Relaxed structures: C7H5F2NO

Hydrostatic pressure was applied to C7H5F2NO. The atoms and the lattice relaxed at each pressure.

C7H5F2NO (P21), relaxed in r2SCAN+D3(BJ) (our DFT code) (doubtful: two programs disagree under rVV10):
{"group": "P2_1", "cell": {"a": 4.435, "b": 8.472, "c": 8.413, "beta": 98.47}, "sites": [["C", "2a", 0.2323, 0.4787, 0.6379], ["C", "2a", 0.2838, 0.0668, 0.135], ["C", "2a", 0.3544, 0.3729, 0.7564], ["C", "2a", 0.3592, 0.6272, 0.6358], ["C", "2a", 0.3998, 0.1779, 0.2501], ["C", "2a", 0.4, 0.916, 0.1296], ["C", "2a", 0.4359, 0.4637, 0.2609], ["F", "2a", 0.0438, 0.1109, 0.0274], ["F", "2a", 0.2514, 0.7269, 0.5165], ["H", "2a", 0.042, 0.3438, 0.2447], ["H", "2a", 0.0435, 0.448, 0.5468], ["H", "2a", 0.2593, 0.2553, 0.7585], ["H", "2a", 0.2921, 0.5685, 0.2648], ["H", "2a", 0.2981, 0.8355, 0.0375], ["N", "2a", 0.2726, 0.3293, 0.2521], ["O", "2a", 0.2872, 0.9727, 0.7364]]}

C7H5F2NO (P21), relaxed in rVV10 (our DFT code) (doubtful: two programs disagree under rVV10):
{"group": "P2_1", "cell": {"a": 4.457, "b": 8.468, "c": 8.428, "beta": 98.88}, "sites": [["C", "2a", 0.2322, 0.4767, 0.6376], ["C", "2a", 0.281, 0.0666, 0.1344], ["C", "2a", 0.3556, 0.3708, 0.7576], ["C", "2a", 0.3594, 0.6259, 0.6348], ["C", "2a", 0.3972, 0.915, 0.1279], ["C", "2a", 0.3984, 0.178, 0.2507], ["C", "2a", 0.437, 0.4663, 0.2615], ["F", "2a", 0.0372, 0.1121, 0.0248], ["F", "2a", 0.2492, 0.7264, 0.5124], ["H", "2a", 0.0408, 0.3464, 0.2454], ["H", "2a", 0.0426, 0.4449, 0.546], ["H", "2a", 0.2604, 0.2523, 0.7603], ["H", "2a", 0.294, 0.5721, 0.2654], ["H", "2a", 0.2941, 0.8342, 0.0349], ["N", "2a", 0.2725, 0.331, 0.2529], ["O", "2a", 0.2843, 0.9754, 0.7358]]}

C7H5F2NO (P21), relaxed in r2SCAN+D3(BJ)-ATM (our DFT code):
{"group": "P2_1", "cell": {"a": 4.443, "b": 8.493, "c": 8.469, "beta": 98.56}, "sites": [["C", "2a", 0.2325, 0.479, 0.6378], ["C", "2a", 0.2851, 0.067, 0.1358], ["C", "2a", 0.3539, 0.3735, 0.7558], ["C", "2a", 0.3592, 0.6272, 0.6359], ["C", "2a", 0.4006, 0.1778, 0.2504], ["C", "2a", 0.4013, 0.9166, 0.1305], ["C", "2a", 0.4369, 0.4629, 0.2606], ["F", "2a", 0.0459, 0.1111, 0.0284], ["F", "2a", 0.2519, 0.7267, 0.5173], ["H", "2a", 0.0434, 0.3433, 0.2449], ["H", "2a", 0.0444, 0.4483, 0.5469], ["H", "2a", 0.2589, 0.2562, 0.7578], ["H", "2a", 0.2936, 0.5676, 0.2645], ["H", "2a", 0.3, 0.8363, 0.0387], ["N", "2a", 0.2736, 0.3288, 0.2523], ["O", "2a", 0.2868, 0.9716, 0.7372]]}

C7H5F2NO (P21), relaxed in LDA (CP2K):
{"group": "P2_1", "cell": {"a": 4.321, "b": 8.278, "c": 8.19, "beta": 97.94}, "sites": [["C", "2a", 0.2294, 0.4752, 0.6375], ["C", "2a", 0.2747, 0.0653, 0.133], ["C", "2a", 0.3557, 0.3669, 0.7577], ["C", "2a", 0.3577, 0.6269, 0.6352], ["C", "2a", 0.3929, 0.9114, 0.1271], ["C", "2a", 0.3959, 0.179, 0.2493], ["C", "2a", 0.4419, 0.4686, 0.2621], ["F", "2a", 0.0278, 0.111, 0.024], ["F", "2a", 0.2472, 0.7295, 0.5131], ["H", "2a", 0.0277, 0.3548, 0.247], ["H", "2a", 0.0342, 0.4437, 0.5437], ["H", "2a", 0.2585, 0.2448, 0.7597], ["H", "2a", 0.2852, 0.8281, 0.0327], ["H", "2a", 0.2997, 0.5788, 0.2685], ["N", "2a", 0.27, 0.3338, 0.2515], ["O", "2a", 0.2713, 0.976, 0.7361]]}

C7H5F2NO (P21), at 2 GPa, relaxed in r2SCAN+D3(BJ) (our DFT code):
{"group": "P2_1", "cell": {"a": 4.329, "b": 8.312, "c": 7.859, "beta": 96.9}, "sites": [["C", "2a", 0.219, 0.4795, 0.636], ["C", "2a", 0.2819, 0.0626, 0.1304], ["C", "2a", 0.3437, 0.3687, 0.7572], ["C", "2a", 0.3518, 0.6298, 0.6338], ["C", "2a", 0.4008, 0.1787, 0.2478], ["C", "2a", 0.4019, 0.9092, 0.1259], ["C", "2a", 0.4294, 0.4697, 0.2621], ["F", "2a", 0.0317, 0.1046, 0.0212], ["F", "2a", 0.2428, 0.7327, 0.5089], ["H", "2a", 0.0235, 0.4519, 0.5423], ["H", "2a", 0.0311, 0.3456, 0.24], ["H", "2a", 0.2453, 0.2491, 0.7583], ["H", "2a", 0.279, 0.5751, 0.2647], ["H", "2a", 0.2958, 0.8242, 0.0328], ["N", "2a", 0.2672, 0.3317, 0.2484], ["O", "2a", 0.2866, 0.9809, 0.7304]]}

C7H5F2NO (P21), at 2 GPa, relaxed in rVV10 (our DFT code):
{"group": "P2_1", "cell": {"a": 4.361, "b": 8.347, "c": 7.879, "beta": 97.17}, "sites": [["C", "2a", 0.2201, 0.4781, 0.636], ["C", "2a", 0.2787, 0.0626, 0.1309], ["C", "2a", 0.3472, 0.3674, 0.7579], ["C", "2a", 0.3517, 0.6287, 0.6332], ["C", "2a", 0.3969, 0.9087, 0.1256], ["C", "2a", 0.4, 0.1788, 0.2486], ["C", "2a", 0.4324, 0.4711, 0.2622], ["F", "2a", 0.0253, 0.1059, 0.0202], ["F", "2a", 0.2394, 0.7322, 0.5058], ["H", "2a", 0.024, 0.4495, 0.5422], ["H", "2a", 0.0325, 0.3478, 0.2406], ["H", "2a", 0.2498, 0.2473, 0.7594], ["H", "2a", 0.2831, 0.5771, 0.2643], ["H", "2a", 0.2886, 0.8237, 0.0324], ["N", "2a", 0.2691, 0.3329, 0.2491], ["O", "2a", 0.2824, 0.9823, 0.7302]]}

C7H5F2NO (P21), at 2 GPa, relaxed in r2SCAN+D3(BJ)-ATM (our DFT code):
{"group": "P2_1", "cell": {"a": 4.335, "b": 8.322, "c": 7.893, "beta": 97.0}, "sites": [["C", "2a", 0.2195, 0.4799, 0.6355], ["C", "2a", 0.2822, 0.0625, 0.131], ["C", "2a", 0.3435, 0.3692, 0.7564], ["C", "2a", 0.3525, 0.6299, 0.6336], ["C", "2a", 0.4005, 0.1786, 0.2482], ["C", "2a", 0.4026, 0.9094, 0.1267], ["C", "2a", 0.4292, 0.4692, 0.2616], ["F", "2a", 0.0328, 0.1043, 0.0218], ["F", "2a", 0.2441, 0.7329, 0.5092], ["H", "2a", 0.0244, 0.4524, 0.5418], ["H", "2a", 0.0312, 0.3453, 0.2401], ["H", "2a", 0.245, 0.2497, 0.7574], ["H", "2a", 0.2792, 0.5746, 0.2642], ["H", "2a", 0.2972, 0.8245, 0.0338], ["N", "2a", 0.267, 0.3314, 0.2485], ["O", "2a", 0.2872, 0.9803, 0.7314]]}

C7H5F2NO (P21), at 4 GPa, relaxed in r2SCAN+D3(BJ) (our DFT code):
{"group": "P2_1", "cell": {"a": 4.258, "b": 8.223, "c": 7.583, "beta": 95.86}, "sites": [["C", "2a", 0.2132, 0.4804, 0.6344], ["C", "2a", 0.28, 0.06, 0.1284], ["C", "2a", 0.3384, 0.3665, 0.7565], ["C", "2a", 0.3498, 0.6316, 0.6326], ["C", "2a", 0.3994, 0.1791, 0.2467], ["C", "2a", 0.4025, 0.9052, 0.1251], ["C", "2a", 0.4228, 0.4727, 0.2622], ["F", "2a", 0.0248, 0.101, 0.0184], ["F", "2a", 0.2408, 0.7366, 0.5051], ["H", "2a", 0.0139, 0.4549, 0.5394], ["H", "2a", 0.0216, 0.3463, 0.2366], ["H", "2a", 0.2381, 0.2458, 0.7565], ["H", "2a", 0.2688, 0.5785, 0.2639], ["H", "2a", 0.2947, 0.8176, 0.0319], ["N", "2a", 0.2615, 0.3328, 0.2457], ["O", "2a", 0.2887, 0.985, 0.7274]]}

C7H5F2NO (P21), at 4 GPa, relaxed in rVV10 (our DFT code):
{"group": "P2_1", "cell": {"a": 4.293, "b": 8.269, "c": 7.602, "beta": 96.07}, "sites": [["C", "2a", 0.2147, 0.4788, 0.6351], ["C", "2a", 0.277, 0.0604, 0.1288], ["C", "2a", 0.343, 0.3653, 0.7577], ["C", "2a", 0.3493, 0.6304, 0.6325], ["C", "2a", 0.3968, 0.9051, 0.1245], ["C", "2a", 0.3993, 0.1792, 0.2473], ["C", "2a", 0.4271, 0.4737, 0.2625], ["F", "2a", 0.0188, 0.1029, 0.0176], ["F", "2a", 0.2365, 0.7356, 0.5026], ["H", "2a", 0.015, 0.4522, 0.5402], ["H", "2a", 0.0244, 0.3485, 0.2373], ["H", "2a", 0.2441, 0.2442, 0.7582], ["H", "2a", 0.2741, 0.58, 0.2636], ["H", "2a", 0.2864, 0.8177, 0.0314], ["N", "2a", 0.2645, 0.3339, 0.2464], ["O", "2a", 0.2835, 0.9861, 0.7266]]}

C7H5F2NO (P21), at 4 GPa, relaxed in r2SCAN+D3(BJ)-ATM (our DFT code):
{"group": "P2_1", "cell": {"a": 4.264, "b": 8.227, "c": 7.61, "beta": 95.96}, "sites": [["C", "2a", 0.2135, 0.4807, 0.634], ["C", "2a", 0.2805, 0.0599, 0.1288], ["C", "2a", 0.3379, 0.3669, 0.756], ["C", "2a", 0.3505, 0.6318, 0.6324], ["C", "2a", 0.399, 0.179, 0.2469], ["C", "2a", 0.4035, 0.9053, 0.1255], ["C", "2a", 0.4223, 0.4723, 0.2618], ["F", "2a", 0.0258, 0.1007, 0.0187], ["F", "2a", 0.2425, 0.7368, 0.5053], ["H", "2a", 0.0146, 0.4553, 0.539], ["H", "2a", 0.0214, 0.346, 0.2367], ["H", "2a", 0.2373, 0.2463, 0.7559], ["H", "2a", 0.2686, 0.5782, 0.2636], ["H", "2a", 0.2966, 0.8177, 0.0324], ["N", "2a", 0.261, 0.3325, 0.2458], ["O", "2a", 0.2896, 0.9846, 0.7283]]}

C7H5F2NO (P21), at 6 GPa, relaxed in r2SCAN+D3(BJ) (our DFT code):
{"group": "P2_1", "cell": {"a": 4.206, "b": 8.154, "c": 7.397, "beta": 95.11}, "sites": [["C", "2a", 0.2092, 0.481, 0.6333], ["C", "2a", 0.2791, 0.0582, 0.1268], ["C", "2a", 0.3342, 0.365, 0.7562], ["C", "2a", 0.3487, 0.6329, 0.6318], ["C", "2a", 0.3983, 0.1794, 0.2458], ["C", "2a", 0.4035, 0.9023, 0.1242], ["C", "2a", 0.4176, 0.4747, 0.2623], ["F", "2a", 0.0204, 0.0987, 0.0164], ["F", "2a", 0.2403, 0.7394, 0.5023], ["H", "2a", 0.0071, 0.4571, 0.5376], ["H", "2a", 0.0142, 0.3467, 0.234], ["H", "2a", 0.2323, 0.2435, 0.7553], ["H", "2a", 0.261, 0.581, 0.2634], ["H", "2a", 0.2949, 0.8129, 0.0311], ["N", "2a", 0.2569, 0.3334, 0.2437], ["O", "2a", 0.2907, 0.9877, 0.725]]}

C7H5F2NO (P21), at 6 GPa, relaxed in rVV10 (our DFT code):
{"group": "P2_1", "cell": {"a": 4.239, "b": 8.204, "c": 7.42, "beta": 95.25}, "sites": [["C", "2a", 0.2106, 0.4795, 0.6342], ["C", "2a", 0.2766, 0.0586, 0.1271], ["C", "2a", 0.3386, 0.364, 0.7575], ["C", "2a", 0.3482, 0.6317, 0.6319], ["C", "2a", 0.3984, 0.9024, 0.1235], ["C", "2a", 0.3984, 0.1795, 0.2462], ["C", "2a", 0.4216, 0.4757, 0.2627], ["F", "2a", 0.0149, 0.1006, 0.0157], ["F", "2a", 0.2362, 0.7383, 0.5002], ["H", "2a", 0.0081, 0.4545, 0.5387], ["H", "2a", 0.017, 0.3486, 0.2344], ["H", "2a", 0.2379, 0.2421, 0.757], ["H", "2a", 0.2659, 0.5822, 0.2632], ["H", "2a", 0.2873, 0.8132, 0.0305], ["N", "2a", 0.26, 0.3344, 0.2442], ["O", "2a", 0.2857, 0.9888, 0.7238]]}

C7H5F2NO (P21), at 6 GPa, relaxed in r2SCAN+D3(BJ)-ATM (our DFT code):
{"group": "P2_1", "cell": {"a": 4.211, "b": 8.16, "c": 7.418, "beta": 95.2}, "sites": [["C", "2a", 0.2093, 0.4811, 0.6332], ["C", "2a", 0.2794, 0.0583, 0.127], ["C", "2a", 0.3341, 0.3653, 0.7561], ["C", "2a", 0.349, 0.6329, 0.6317], ["C", "2a", 0.3982, 0.1793, 0.246], ["C", "2a", 0.404, 0.9026, 0.1244], ["C", "2a", 0.4177, 0.4745, 0.2622], ["F", "2a", 0.0211, 0.0987, 0.0167], ["F", "2a", 0.2408, 0.7392, 0.5025], ["H", "2a", 0.0075, 0.4571, 0.5376], ["H", "2a", 0.0145, 0.3465, 0.2343], ["H", "2a", 0.232, 0.2439, 0.7552], ["H", "2a", 0.2614, 0.5807, 0.2633], ["H", "2a", 0.2959, 0.8132, 0.0312], ["N", "2a", 0.2569, 0.3333, 0.2439], ["O", "2a", 0.2909, 0.9874, 0.7254]]}

C7H5F2NO (P21), at 6 GPa, relaxed in LDA (CP2K):
{"group": "P2_1", "cell": {"a": 4.147, "b": 8.068, "c": 7.262, "beta": 94.76}, "sites": [["C", "2a", 0.2094, 0.4784, 0.634], ["C", "2a", 0.2711, 0.058, 0.1264], ["C", "2a", 0.3394, 0.3616, 0.7576], ["C", "2a", 0.3475, 0.632, 0.632], ["C", "2a", 0.3951, 0.9006, 0.1226], ["C", "2a", 0.396, 0.18, 0.2456], ["C", "2a", 0.4265, 0.476, 0.2635], ["F", "2a", 0.0078, 0.1001, 0.0156], ["F", "2a", 0.2344, 0.7397, 0.5007], ["H", "2a", 0.0016, 0.4541, 0.5366], ["H", "2a", 0.0062, 0.3568, 0.2394], ["H", "2a", 0.2376, 0.2367, 0.7566], ["H", "2a", 0.2728, 0.5866, 0.2668], ["H", "2a", 0.2807, 0.8099, 0.0277], ["N", "2a", 0.2586, 0.336, 0.2439], ["O", "2a", 0.2746, 0.9874, 0.725]]}
